Relaxed structures: In2Ga5As7

One point defect at a time was put into In2Ga5As7: As-on-Ga antisite (site 3 of 5); As vacancy (site 7 of 7); In vacancy (site 2 of 2). The perfect cell has 28 atoms. Its lattice was held, and the atoms relaxed.

In2Ga5As7 (P1), relaxed in PBE (GPAW):
28
Lattice="0 -8.3202 0 9.0699 -2.08 0.0067 -3.8119 4.1601 9.4454" pbc="T T T"
Ga 0.103 -8.32 0.029
Ga 0.103 -4.16 0.029
As 7.796 -8.32 0.385
As 7.796 -4.16 0.385
Ga 3.307 -6.24 1.4
Ga 3.307 -2.08 1.4
As 1.919 -4.16 1.755
As 1.919 0 1.755
Ga 6.739 -8.32 2.652
Ga 6.739 -4.16 2.652
As 5.334 -6.24 2.883
As 5.334 -2.08 2.883
Ga 0.863 -4.161 4.032
Ga 0.863 -0.001 4.032
As -0.527 -6.241 4.397
As -0.527 -2.081 4.397
In 4.317 -6.24 5.331
In 4.317 -2.08 5.331
As 2.741 -4.16 5.661
As 2.741 0 5.661
Ga -1.439 -2.08 6.751
Ga -1.439 2.08 6.751
As -2.805 -4.16 7.132
As -2.805 0 7.132
In 1.913 -4.16 8.165
In 1.913 0 8.165
As 0.334 -2.08 8.502
As 0.334 2.08 8.502

A neutral As-on-Ga antisite (site 3 of 5) in In2Ga5As7 (P1), 28-atom cell, spin-polarized, relaxed in PBE (GPAW):
28
Lattice="0 -8.3202 0 9.0699 -2.08 0.0067 -3.8119 4.1601 9.4454" pbc="T T T"
Ga 0.072 -8.332 0
Ga 0.071 -4.139 0.004
As 7.806 -8.317 0.382
As 7.766 -4.153 0.374
As 3.308 -6.24 1.41
Ga 3.323 -2.079 1.391
As 1.844 -4.066 1.756
As 1.846 -0.091 1.753
Ga 6.787 -8.347 2.661
Ga 6.775 -4.132 2.663
As 5.453 -6.242 2.939
As 5.341 -2.076 2.883
Ga 0.85 -4.152 4.056
Ga 0.879 -0.015 4.066
As -0.498 -6.253 4.405
As -0.522 -2.071 4.425
In 4.312 -6.237 5.329
In 4.324 -2.086 5.328
As 2.748 -4.155 5.653
As 2.766 -0.007 5.665
Ga -1.484 -2.086 6.75
Ga -1.444 2.079 6.741
As -2.813 -4.172 7.126
As -2.808 0.007 7.129
In 1.928 -4.183 8.163
In 1.894 0.023 8.156
As 0.346 -2.09 8.444
As 0.32 2.09 8.494

A neutral As vacancy (site 7 of 7) in In2Ga5As7 (P1), 28-atom cell, spin-polarized, relaxed in PBE (GPAW):
27
Lattice="0 -8.3202 0 9.0699 -2.08 0.0067 -3.8119 4.1601 9.4454" pbc="T T T"
Ga 0.125 -8.34 0
Ga 0.082 -4.18 0.041
As 7.826 -8.356 0.394
As 7.792 -4.173 0.384
Ga 3.383 -6.335 1.446
Ga 3.338 -2.054 1.442
As 1.987 -4.19 1.704
As 1.888 -0.012 1.772
Ga 6.654 -4.263 2.646
Ga 7.184 -8.529 2.875
As 5.478 -6.449 2.876
As 5.397 -2.095 2.885
Ga 0.469 0.31 3.909
Ga 1.056 -3.798 3.955
As -0.584 -2.015 4.363
In 4.271 -6.313 5.223
In 4.207 -1.992 5.253
As 2.526 0.056 5.51
As 2.756 -4.178 5.677
Ga -1.417 -2.104 6.741
As -2.851 -4.155 7.064
As 6.189 -2.137 7.106
Ga -1.599 2.047 7.156
In 1.966 -0.024 8.087
In 1.914 -4.109 8.196
As 0.332 -2.049 8.514
As 0.418 2.074 8.538

A neutral In vacancy (site 2 of 2) in In2Ga5As7 (P1), 28-atom cell, spin-polarized, relaxed in PBE (GPAW):
27
Lattice="0 -8.3202 0 9.0699 -2.08 0.0067 -3.8119 4.1601 9.4454" pbc="T T T"
Ga 0.033 -4.095 0.031
Ga 0.041 -0.063 0.047
As 7.599 -4.158 0.229
As 7.776 -8.322 0.354
Ga 3.338 -6.231 1.275
Ga 3.354 -2.129 1.29
As 1.908 -4.17 1.728
As 1.962 -0.028 1.714
Ga 6.733 -8.319 2.639
Ga 6.731 -4.155 2.6
As 5.3 -6.243 2.902
As 5.293 -2.068 2.907
Ga 0.876 -4.162 4.034
Ga 0.968 0.01 4.087
As -0.52 -6.251 4.39
As -0.508 -2.06 4.376
In 4.283 -6.328 5.392
In 4.223 -1.965 5.387
As 2.758 -4.16 5.675
As 2.575 0.034 6.025
Ga -1.384 -2.047 6.782
Ga -1.359 2.058 6.81
As -2.821 0.01 7.128
As -2.75 -4.162 7.165
In 1.813 -4.166 8.169
As 0.516 -1.816 8.425
As 0.538 1.786 8.42
